Crystal record: W2TaVC2 (Cm)

This crystal was built from Ti2TaVC2 (Cm; itself made from Ti2C by substitution) by replacing Ti by W.

Method
We optimised the atoms and lattice with plane-wave PBEsol in our DFT code, keeping the symmetry. For comparison we relaxed it with the hybrid HSE06 (our DFT code).

Computing times, on virtual CPUs of a shared AMD EPYC server
Method | k-points | One run
PBEsol (our DFT code) | 13×13×7 | 89 s on 1 CPU
MS-PBEl (VASP) | 13×13×7 | not given
r2SCAN+SOC (our DFT code) | 13×13×7 | 3 min on 2 CPUs
HSE06 (our DFT code) | 11×11×6 | 71 s on 6 CPUs
One run is the wall time to compute the 6-atom cell from scratch, at fixed geometry with those k-points, plus any analysis of its bands, orbitals and charges, which differs between methods.

The formation energy's elemental references include diamond-cubic C. The plasma energy is the unscreened one, from the bands' slopes on the Fermi surface, which was sampled on a fine grid of its own, and not on the k-mesh. It is not the plasmon's energy, which is shifted by transitions between bands. Among metals that have been measured, Drude fits to optical data mostly come within 10% of such values for simple and noble metals. They are up to about 40% lower for transition metals and their compounds, and lower still for strongly correlated ones. The mean over directions is a root mean square. Spin-orbit coupling can matter with Ta and W: in tests on metals with 5d elements, it lowered the plasma energy by 5% typically and 17% at most. The resistivity is only the part that phonons cause in a perfect, ordered crystal, by the Boltzmann equation with harmonic phonons and no thermal expansion. In tests, half of 74 compounds measured 1.1 to 2 times r2SCAN's value, or 1.2 to 2.1 times PBEsol's, in part from their defects. A quarter measured more, carbides often several times as much, and a few about a third less than was computed. Spin-orbit coupling is left out, and can matter with Ta or W: in tests with Ta, W, Re, Ir and Pt, leaving it out put the resistivity 4 to 36% low. The mean over directions is the inverse of the mean conductivity, and is near a polycrystal's value. HSE06 tends to make a metal's bands too wide and its moments too large, so a GGA is often nearer to measurement.

Structure
The crystal is monoclinic (Cm). Its primitive cell in POSCAR format:
W2TaVC2
1.0
4.8881 -1.489 0.0198
4.8881 1.489 0.0198
-0.9464 0 5.0582
C W V Ta
2 2 1 1
Direct
0.2501 0.2501 0.7526
0.7529 0.7529 0.2485
0.6265 0.6265 0.8769
0.1224 0.1224 0.37
0.3676 0.3676 0.1238
0.8806 0.8806 0.6282

Stability
At 0 K, PBEsol finds no imaginary vibration in a supercell of 300 atoms.

Properties
Method | Formation energy (eV/atom) | Volume per atom (Å³) | Resistivity from phonons at 300 K (mean over directions), in μΩ cm | Drude plasma energy (mean over directions), in eV
PBEsol | −0.266 | 12.28 | 22.3 | 4.88
HSE06 | −0.262 | 12.32 | n/a | n/a

It has no band gap in PBEsol, and the states at the Fermi level are mainly W d and V d. It has none in HSE06 either.